Relaxed structures: Ta3Nb2N5

In Ta3Nb2N5, every Nb atom was replaced by Ti, V or W. Each began in the structure of Ta3Nb2N5, and the atoms and the lattice relaxed within its symmetry.

Ta3Ti2N5 (P-6m2), spin-polarized, relaxed in PBEsol:
{"group": "P-6m2", "cell": {"a": 2.909, "c": 13.954}, "sites": [["N", "1f", "2/3", "1/3", 0.5], ["N", "2i", "2/3", "1/3", 0.1025], ["N", "2i", "2/3", "1/3", 0.3055], ["Ta", "1a", 0, 0, 0], ["Ta", "2g", 0, 0, 0.2063], ["Ti", "2g", 0, 0, 0.4054]]}

Ta3Ti2N5 (P-6m2), spin-polarized, relaxed in r2SCAN (doubtful):
{"group": "P-6m2", "cell": {"a": 2.923, "c": 14.066}, "sites": [["N", "1f", "2/3", "1/3", 0.5], ["N", "2i", "2/3", "1/3", 0.1022], ["N", "2i", "2/3", "1/3", 0.3045], ["Ta", "1a", 0, 0, 0], ["Ta", "2g", 0, 0, 0.2057], ["Ti", "2g", 0, 0, 0.4044]]}

Ta3V2N5 (P-6m2), relaxed in r2SCAN:
{"group": "P-6m2", "cell": {"a": 2.871, "c": 13.923}, "sites": [["N", "1f", "2/3", "1/3", 0.5], ["N", "2i", "2/3", "1/3", 0.1043], ["N", "2i", "2/3", "1/3", 0.3125], ["Ta", "1a", 0, 0, 0], ["Ta", "2g", 0, 0, 0.2091], ["V", "2g", 0, 0, 0.4069]]}

Ta3W2N5 (P-6m2), relaxed in r2SCAN:
{"group": "P-6m2", "cell": {"a": 2.912, "c": 14.353}, "sites": [["N", "1f", "2/3", "1/3", 0.5], ["N", "2i", "2/3", "1/3", 0.101], ["N", "2i", "2/3", "1/3", 0.3027], ["Ta", "1a", 0, 0, 0], ["Ta", "2g", 0, 0, 0.2018], ["W", "2g", 0, 0, 0.4017]]}

Ta3W2N5 (P-6m2), held on the lattice of Ta3Nb2N5, relaxed in PBEsol:
{"group": "P-6m2", "cell": {"a": 2.928, "c": 14.332}, "sites": [["N", "1f", "2/3", "1/3", 0.5], ["N", "2i", "2/3", "1/3", 0.101], ["N", "2i", "2/3", "1/3", 0.3027], ["Ta", "1a", 0, 0, 0], ["Ta", "2g", 0, 0, 0.202], ["W", "2g", 0, 0, 0.4019]]}

Ta3W2N5 (P-6m2), held on the lattice of Ta3Nb2N5, relaxed in r2SCAN:
{"group": "P-6m2", "cell": {"a": 2.943, "c": 14.41}, "sites": [["N", "1f", "2/3", "1/3", 0.5], ["N", "2i", "2/3", "1/3", 0.1011], ["N", "2i", "2/3", "1/3", 0.3029], ["Ta", "1a", 0, 0, 0], ["Ta", "2g", 0, 0, 0.202], ["W", "2g", 0, 0, 0.4021]]}
